Relaxed structures: GeSi5N8

A uniaxial stress strained GeSi5N8 along [001]. Positive strain is tensile. Indices refer to the conventional cell of the ordered crystal (Pm). On the hexagonal axes of the simpler crystal in which Si and Ge aren't told apart, [001] is of the type <11-20>. The atoms and the rest of the lattice relaxed, so that the only stress is the imposed one.

GeSi5N8 (Pm), -0.75% uniaxial strain along [001], relaxed in PBE (VASP):
{"group": "Pm", "cell": {"a": 7.683, "b": 2.958, "c": 7.722, "beta": 119.52}, "sites": [["Ge", "1b", 0.1727, 0.5, 0.7704], ["N", "1a", 0.017, 0, 0.6987], ["N", "1a", 0.2991, 0, 0.3304], ["N", "1a", 0.6678, 0, 0.3326], ["N", "1a", 0.6738, 0, 0.9691], ["N", "1b", 0.3394, 0.5, 0.0427], ["N", "1b", 0.3399, 0.5, 0.6638], ["N", "1b", 0.6945, 0.5, 0.6636], ["N", "1b", 0.9704, 0.5, 0.2993], ["Si", "1a", 0.4097, 0, 0.1799], ["Si", "1a", 0.7602, 0, 0.5883], ["Si", "1a", 0.8264, 0, 0.2303], ["Si", "1b", 0.2324, 0.5, 0.4055], ["Si", "1b", 0.5969, 0.5, 0.8254]]}

GeSi5N8 (Pm), -1.5% uniaxial strain along [001], relaxed in PBE (VASP):
{"group": "Pm", "cell": {"a": 7.625, "b": 2.96, "c": 7.726, "beta": 119.25}, "sites": [["Ge", "1b", 0.1719, 0.5, 0.7714], ["N", "1a", 0.0163, 0, 0.6985], ["N", "1a", 0.3008, 0, 0.3329], ["N", "1a", 0.6674, 0, 0.3315], ["N", "1a", 0.6753, 0, 0.9689], ["N", "1b", 0.3375, 0.5, 0.0428], ["N", "1b", 0.3403, 0.5, 0.665], ["N", "1b", 0.6931, 0.5, 0.6615], ["N", "1b", 0.971, 0.5, 0.299], ["Si", "1a", 0.4087, 0, 0.1795], ["Si", "1a", 0.7584, 0, 0.586], ["Si", "1a", 0.8273, 0, 0.2294], ["Si", "1b", 0.2341, 0.5, 0.4078], ["Si", "1b", 0.5978, 0.5, 0.8257]]}

GeSi5N8 (Pm), -2.25% uniaxial strain along [001], relaxed in PBE (VASP):
{"group": "Pm", "cell": {"a": 7.567, "b": 2.964, "c": 7.73, "beta": 118.97}, "sites": [["Ge", "1b", 0.171, 0.5, 0.7724], ["N", "1a", 0.0155, 0, 0.6984], ["N", "1a", 0.3026, 0, 0.3354], ["N", "1a", 0.6671, 0, 0.3303], ["N", "1a", 0.6769, 0, 0.9687], ["N", "1b", 0.3357, 0.5, 0.043], ["N", "1b", 0.3406, 0.5, 0.6662], ["N", "1b", 0.6916, 0.5, 0.6594], ["N", "1b", 0.9717, 0.5, 0.2986], ["Si", "1a", 0.4078, 0, 0.1792], ["Si", "1a", 0.7565, 0, 0.5838], ["Si", "1a", 0.8282, 0, 0.2285], ["Si", "1b", 0.2359, 0.5, 0.4101], ["Si", "1b", 0.5988, 0.5, 0.826]]}

GeSi5N8 (Pm), -2.25% uniaxial strain along [001], other dimensions held, relaxed in PBE (VASP):
{"group": "Pm", "cell": {"a": 7.567, "b": 2.955, "c": 7.675, "beta": 119.23}, "sites": [["Ge", "1b", 0.1705, 0.5, 0.7706], ["N", "1a", 0.0154, 0, 0.6987], ["N", "1a", 0.3014, 0, 0.3329], ["N", "1a", 0.6675, 0, 0.3311], ["N", "1a", 0.6762, 0, 0.9695], ["N", "1b", 0.3374, 0.5, 0.0421], ["N", "1b", 0.3403, 0.5, 0.6654], ["N", "1b", 0.6919, 0.5, 0.6609], ["N", "1b", 0.9718, 0.5, 0.2996], ["Si", "1a", 0.4085, 0, 0.1783], ["Si", "1a", 0.7568, 0, 0.5856], ["Si", "1a", 0.8286, 0, 0.2302], ["Si", "1b", 0.2354, 0.5, 0.4081], ["Si", "1b", 0.5982, 0.5, 0.8269]]}
